Relaxed structures: AgGaS2

In AgGaS2, one Ag atom in 8 was replaced by Cr or Ge. All runs used one cell of 32 atoms, in which the atoms and the lattice relaxed.

Cr substituting for Ag in AgGaS2 (I-42d), 1 in 8, spin-polarized, relaxed in r2SCAN (VASP):
{"group": "I-4", "cell": {"a": 8.108, "c": 20.836}, "sites": [["Ag", "2a", 0, 0, 0], ["Ag", "2b", 0, 0, 0.5], ["Ag", "2c", 0, 0.5, 0.25], ["Ag", "8g", 0.2465, 0.7484, 0.6261], ["Cr", "2d", 0, 0.5, 0.75], ["Ga", "4e", 0, 0, 0.2495], ["Ga", "4f", 0, 0.5, 0.0009], ["Ga", "8g", 0.249, 0.7491, 0.8749], ["S", "8g", 0.0184, 0.7317, 0.4366], ["S", "8g", 0.0191, 0.2309, 0.1871], ["S", "8g", 0.0191, 0.7302, 0.9379], ["S", "8g", 0.0208, 0.2362, 0.69]]}

Cr substituting for Ag in AgGaS2 (I-42d), 1 in 8, spin-polarized, relaxed in PBEsol (VASP):
{"group": "I-4", "cell": {"a": 7.976, "c": 20.979}, "sites": [["Ag", "2a", 0, 0, 0], ["Ag", "2b", 0, 0, 0.5], ["Ag", "2c", 0, 0.5, 0.25], ["Ag", "8g", 0.2447, 0.7471, 0.6265], ["Cr", "2d", 0, 0.5, 0.75], ["Ga", "4e", 0, 0, 0.2487], ["Ga", "4f", 0, 0.5, 0.0013], ["Ga", "8g", 0.2491, 0.7493, 0.875], ["S", "8g", 0.0141, 0.7356, 0.4363], ["S", "8g", 0.0152, 0.2348, 0.1869], ["S", "8g", 0.0158, 0.7332, 0.938], ["S", "8g", 0.0183, 0.2405, 0.6908]]}

Ge substituting for Ag in AgGaS2 (I-42d), 1 in 8, relaxed in r2SCAN (VASP):
{"group": "I-4", "cell": {"a": 8.283, "c": 20.323}, "sites": [["Ag", "2a", 0, 0, 0], ["Ag", "2b", 0, 0, 0.5], ["Ag", "2c", 0, 0.5, 0.25], ["Ag", "8g", 0.2461, 0.2537, 0.874], ["Ga", "4e", 0, 0, 0.2483], ["Ga", "4f", 0, 0.5, 0.0012], ["Ga", "8g", 0.2479, 0.2497, 0.1238], ["Ge", "2d", 0, 0.5, 0.75], ["S", "8g", 0.018, 0.7309, 0.4369], ["S", "8g", 0.0195, 0.231, 0.1864], ["S", "8g", 0.0203, 0.7295, 0.9384], ["S", "8g", 0.0226, 0.2252, 0.6878]]}

Ge substituting for Ag in AgGaS2 (I-42d), 1 in 8, relaxed in PBEsol (VASP):
{"group": "I-4", "cell": {"a": 8.096, "c": 20.843}, "sites": [["Ag", "2a", 0, 0, 0], ["Ag", "2b", 0, 0, 0.5], ["Ag", "2c", 0, 0.5, 0.25], ["Ag", "8g", 0.2466, 0.252, 0.8741], ["Ga", "4e", 0, 0, 0.2474], ["Ga", "4f", 0, 0.5, 0.0005], ["Ga", "8g", 0.2456, 0.2509, 0.123], ["Ge", "2d", 0, 0.5, 0.75], ["S", "8g", 0.0132, 0.7344, 0.4374], ["S", "8g", 0.0155, 0.2359, 0.1868], ["S", "8g", 0.016, 0.7338, 0.938], ["S", "8g", 0.019, 0.2259, 0.6863]]}
